Computed properties of In2MnMgF6 (Fm-3m)

This crystal was derived from In2MnZnF6 (Fm-3m) by replacing Zn by Mg.

We optimised the atoms and lattice with plane-wave r2SCAN in our DFT code, keeping the symmetry. For comparison we relaxed it with the hybrid HSE06 (our DFT code) and PBEsol (our DFT code).

Computing times, on virtual CPUs of a shared AMD EPYC server
Method | k-points | One run
r2SCAN (our DFT code) | 7×7×7 | 65 s on 1 CPU
PBEsol (our DFT code) | 7×7×7 | 41 s on 1 CPU
OFR2 (VASP) | 7×7×7 | not given
r2SCAN (our DFT code, second run) | 7×7×7 | 32 s on 1 CPU
HSE06 (our DFT code) | 7×7×7 | 37 s on 12 CPUs
HSE06 (VASP) | 6×6×6 | not given
PBEsol+DMFT (w2dynamics) | 10×10×10 | not given
One run is the wall time to compute the 10-atom cell from scratch, at fixed geometry with those k-points, plus any analysis of its bands, orbitals and charges, which differs between methods. HSE06 (VASP) takes its exact exchange from every second k-point along each axis. DMFT's k-points and times are for primitive cells, which can have fewer atoms, and one run covers its bands and all the iterations of its loop.

The formation energy's elemental references include antiferromagnetic fcc Mn. Bulk In2MnMgF6 was computed with parallel spins. At its relaxed geometry under PBEsol, the lower of two antiparallel starts ends within 15 meV per magnetic atom, so the true order is left open.

Band gap (eV): r2SCAN gives 2.99, HSE06 gives 3.85, PBEsol gives 1.95
Formation energy (eV/atom): r2SCAN gives −2.695, HSE06 gives −2.596, PBEsol gives −2.341
Spin moment per atom (μB): r2SCAN gives 0.50, HSE06 gives 0.50, PBEsol gives 0.50
Volume per atom (Å³): r2SCAN gives 14.29, HSE06 gives 14.62, PBEsol gives 14.16
Bulk modulus (GPa): PBEsol gives 75
Harmonic-mean electron mass (m_e): r2SCAN gives 0.433, HSE06 gives 0.427, PBEsol gives 0.401

In r2SCAN the valence edge is mainly Mn d and F p; the conduction edge is mainly In p. Dynamical mean-field theory (PBEsol+DMFT in w2dynamics; U = 6.8 eV and J = 0.76 eV on Mn d; a static U of 12 eV on F p) describes the paramagnet at 600 K. Such results depend on U and J, and a gap is typically 0.6 eV off. The paramagnet is an insulator, whose states are 0% Mn d just below the gap and 0% just above. It has a gap of about 3.6 eV and unscreened d moments of up to 4.9 μB.

At 0 K, r2SCAN finds a vibration that is very soft or unstable, though PBEsol finds no imaginary vibration at the zone centre.

The crystal is cubic (Fm-3m). Its primitive cell in POSCAR format:
In2MnMgF6
1.0
-2.9339 -4.1491 2.9339
2.9339 -4.1491 2.9339
0 0 5.8677
F Mn Mg In
6 1 1 2
Direct
0.7574 0.2426 0.2426
0.2426 0.7574 0.7574
0.2426 0.7574 0.2426
0.7574 0.2426 0.7574
0.2426 0.2426 0.7574
0.7574 0.7574 0.2426
0.5 0.5 0.5
0 0 0
0.25 0.25 0.25
0.75 0.75 0.75

Mg has 6 F at 2.01 Å; Mn has 6 F at 2.14 Å.